Relaxed structures: TaNbC2

Films of TaNbC2 with (11-20) faces were cut to different thicknesses. Each has the bulk's composition, and bare surfaces. Indices refer to the conventional cell of the ordered crystal (R-3m). On the cubic axes of the simpler crystal in which Nb and Ta aren't told apart, (11-20) is of the type {110}. The in-plane lattice was held at the bulk's, and all atoms relaxed.

The (11-20) surface of TaNbC2 (R-3m), 4.8 Å film, relaxed in PBE (GPAW):
12
Lattice="5.4831 -0.001 0 -1.8274 5.1706 0 0 0 16.1684" pbc="T T F"
C 0.933 1.287 6.492
C 2.722 3.883 6.492
Ta 2.742 -0.001 6.673
Nb -0.914 2.585 6.666
Nb 0 0 8.084
C 3.661 1.301 8.084
Ta 1.828 2.585 8.084
C -0.005 3.868 8.084
Ta 2.742 -0.001 9.495
Nb -0.914 2.585 9.502
C 0.933 1.287 9.676
C 2.722 3.883 9.676

The (11-20) surface of TaNbC2 (R-3m), 6.3 Å film, relaxed in PBE (GPAW):
16
Lattice="5.4831 -0.001 0 -1.8274 5.1706 0 0 0 17.7525" pbc="T T F"
C 0.93 1.281 6.506
C 2.726 3.888 6.506
Ta 2.742 -0.001 6.685
Nb -0.914 2.585 6.68
Nb 0 0 8.016
C 3.647 1.282 8.05
Ta 1.828 2.585 8.001
C 0.009 3.888 8.05
C 0.922 1.302 9.703
Nb -0.914 2.585 9.736
C 2.733 3.867 9.703
Ta 2.742 -0.001 9.751
Nb 0 0 11.073
Ta 1.828 2.585 11.067
C 3.64 1.303 11.246
C 0.016 3.867 11.246

The (11-20) surface of TaNbC2 (R-3m), 7.9 Å film, relaxed in PBE (GPAW):
20
Lattice="5.4831 -0.001 0 -1.8274 5.1706 0 0 0 19.3367" pbc="T T F"
C 0.935 1.285 6.498
C 2.721 3.885 6.498
Ta 2.742 -0.001 6.694
Nb -0.914 2.585 6.697
Nb 0 0 7.983
Ta 1.828 2.585 7.998
C 3.646 1.286 8.067
C 0.01 3.883 8.067
Ta 2.742 -0.001 9.668
C 0.923 1.302 9.668
Nb -0.914 2.585 9.668
C 2.733 3.868 9.668
C 3.646 1.286 11.269
Ta 1.828 2.585 11.339
C 0.01 3.883 11.269
Nb 0 0 11.353
Ta 2.742 -0.001 12.643
Nb -0.914 2.585 12.64
C 0.935 1.285 12.839
C 2.721 3.885 12.839

The (11-20) surface of TaNbC2 (R-3m), 9.5 Å film, relaxed in PBE (GPAW):
24
Lattice="5.4831 -0.001 0 -1.8274 5.1706 0 0 0 20.9209" pbc="T T F"
C 0.934 1.284 6.493
C 2.722 3.886 6.493
Ta 2.742 -0.001 6.684
Nb -0.914 2.585 6.679
Nb 0 0 7.989
Ta 1.828 2.585 7.992
C 3.645 1.285 8.063
C 0.011 3.885 8.063
Nb -0.914 2.585 9.63
Ta 2.742 -0.001 9.659
C 0.923 1.299 9.676
C 2.733 3.87 9.676
C 3.647 1.285 11.245
C 0.009 3.885 11.245
Nb 0 0 11.291
Ta 1.828 2.585 11.262
Ta 2.742 -0.001 12.929
C 0.924 1.3 12.858
Nb -0.914 2.585 12.931
C 2.731 3.87 12.858
Nb 0 0 14.242
Ta 1.828 2.585 14.237
C 3.635 1.301 14.428
C 0.02 3.869 14.428
